Computed properties of HfGe4SiN8 (C2/m)

The starting structure is that of Ge3N4 (Fd-3m), with 1/6 of the Ge replaced by Si and 1/6 of the Ge replaced by Hf in one ordered arrangement.

The geometry is from PBEsol (GPAW, 850 eV cutoff) under symmetry constraints. Single-point runs followed with the hybrid HSE06@PBE (GPAW) and GLLB-SC (GPAW). Values from the machine-learned potential PET-OMat-S follow a separate relaxation.

Computing times, on virtual CPUs of a shared server
Method | k-points | One run
PBEsol (GPAW) | 5×5×5 | 2.9 min on 6 CPUs
GLLB-SC (GPAW) | 5×5×5 | 5.5 min on 2 CPUs
HSE06@PBE (GPAW) | 3×3×3 | 3.8 min on 4 CPUs
PET-OMat-S | n/a | under 1 s on 1 CPU
One run is the wall time to compute the 14-atom cell from scratch, at fixed geometry with those k-points, plus any analysis of its bands, orbitals and charges, which differs between methods.

Property | Method and value
Band gap (eV) | PBEsol gives 0.96, HSE06@PBE gives 2.24, GLLB-SC gives 2.14
Formation energy (eV/atom) | PBEsol gives −0.417, PET-OMat-S gives −0.331
Volume per atom (Å³) | PBEsol gives 10.35, PET-OMat-S gives 10.55
Bulk modulus (GPa) | PET-OMat-S gives 202
Harmonic-mean electron mass (m_e) | PBEsol gives 0.219, GLLB-SC gives 0.205
Harmonic-mean hole mass (m_e) | PBEsol gives 0.43, GLLB-SC gives 0.53

In PBEsol the gap is direct; the valence edge is mainly N p; the conduction edge is mainly Ge s and N s. In VASP, PBEsol gives a formation energy of −0.472 eV/atom.

At 0 K, PET-OMat-S finds no imaginary vibration at the zone centre.

{"space_group": "C2/m (No. 12)", "abc_angstrom": [10.23, 5.874, 5.91], "angles": [90, 125.28, 90], "sites": [["N", "8j", 0.4934, 0.2363, 0.2236], ["N", "4i", 0.2479, 0, 0.2265], ["N", "4i", 0.7351, 0, 0.2205], ["Si", "2b", 0, 0.5, 0], ["Ge", "4e", 0.25, 0.25, 0], ["Ge", "4i", 0.1218, 0, 0.3608], ["Hf", "2d", 0, 0.5, 0.5]]}

Hf has 6 N at 2.11 to 2.12 Å; Si has 6 N at 1.94 to 1.97 Å.